Relaxed structures: Sn2Ge3

In Sn2Ge3, one Ge atom in 18 (site 6 of 6) was replaced by Al, As or In. All runs used one cell of 30 atoms, in which the atoms and the lattice relaxed.

Al substituting for Ge (site 6 of 6) in Sn2Ge3 (Cm), 1 in 18, relaxed in PBEsol:
30
Lattice="7.0747 -6.375 0.007 7.0747 6.375 0.007 -5.1362 0 9.1112" pbc="T T T"
Ge 6.997 -2.109 0.039
Ge 14.072 -0.016 0.046
Ge 7.032 2.125 0.026
Sn 9.588 -2.138 0.609
Sn 2.513 0.013 0.602
Sn 9.622 2.125 0.563
Ge 3.305 -2.127 1.952
Ge 10.38 0.002 1.959
Ge 3.281 2.125 1.978
Al 5.748 2.125 2.125
Ge 5.775 -2.114 2.182
Ge 12.85 -0.011 2.189
Sn 6.511 -4.25 3.545
Sn 6.551 0.025 3.528
Sn 6.551 4.225 3.528
Ge 2.064 -2.112 4.096
Ge 9.138 -0.013 4.103
Ge 2.033 2.125 4.095
Ge 2.519 -4.25 5.364
Ge 2.548 0.002 5.365
Ge 2.548 4.248 5.365
Sn 5.088 -4.25 5.971
Sn 5.13 -0.014 5.954
Sn 5.13 4.264 5.954
Ge 5.72 -2.133 7.4
Ge -1.355 0.008 7.393
Ge 5.743 2.125 7.361
Sn 1.275 -4.25 7.714
Sn 1.274 0.017 7.693
Sn 1.274 4.233 7.693

As substituting for Ge (site 6 of 6) in Sn2Ge3 (Cm), 1 in 18, relaxed in PBEsol:
30
Lattice="7.0829 -6.425 0.0173 7.0829 6.425 0.0173 -5.129 0 9.0942" pbc="T T T"
Ge 7.035 -2.151 0.039
Ge 7.049 2.142 0.021
Ge 14.118 0.009 0.056
Sn 9.635 -2.125 0.594
Sn 2.552 -0.016 0.576
Sn 9.641 2.142 0.632
Ge 3.267 2.142 1.944
Ge 3.311 -2.137 1.96
Ge 10.394 -0.005 1.977
Ge 5.783 -2.149 2.16
Ge 12.866 0.007 2.177
As 5.785 2.142 2.183
Sn 6.564 -4.283 3.527
Sn 6.564 -0.039 3.558
Sn 6.564 4.323 3.558
Ge 2.083 -2.156 4.107
Ge 9.166 0.014 4.125
Ge 2.074 2.142 4.118
Ge 2.541 -4.283 5.369
Ge 2.517 -0.001 5.364
Ge 2.517 4.284 5.364
Sn 5.118 -4.283 5.953
Sn 5.089 0.012 5.971
Sn 5.089 4.271 5.971
Ge -1.342 -0.001 7.335
Ge 5.741 -2.141 7.352
Ge 5.733 2.142 7.378
Sn 1.273 -4.283 7.704
Sn 1.267 -0.015 7.715
Sn 1.267 4.298 7.715

In substituting for Ge (site 6 of 6) in Sn2Ge3 (Cm), 1 in 18, relaxed in PBEsol:
30
Lattice="7.1108 -6.3906 0.0097 7.1108 6.3906 0.0097 -5.159 0 9.1453" pbc="T T T"
Ge 7.025 -2.103 0.035
Ge 14.136 -0.027 0.044
Sn 9.708 2.13 0.549
Sn 9.615 -2.131 0.611
Sn 2.504 0.001 0.602
Ge 3.323 -2.132 1.954
Ge 10.434 0.002 1.964
Ge 3.188 2.13 1.983
In 5.773 2.13 2.137
Ge 5.799 -2.13 2.182
Ge 12.91 0 2.192
Sn 6.528 -4.26 3.568
Sn 6.614 -0.056 3.604
Sn 6.614 4.316 3.604
Ge 2.099 -2.114 4.113
Ge 9.209 -0.017 4.123
Ge 2.014 2.13 4.135
Ge 2.533 -4.26 5.386
Ge 2.577 -0.001 5.385
Ge 2.577 4.261 5.385
Sn 5.101 -4.26 5.996
Sn 5.157 -0.02 6.009
Sn 5.157 4.28 6.009
Ge 5.744 -2.153 7.441
Ge -1.367 0.023 7.432
Ge 5.813 2.13 7.384
Sn 1.304 -4.26 7.747
Sn 1.273 0.009 7.701
Sn 1.273 4.252 7.701
Ge 1.977 2.13 9.082
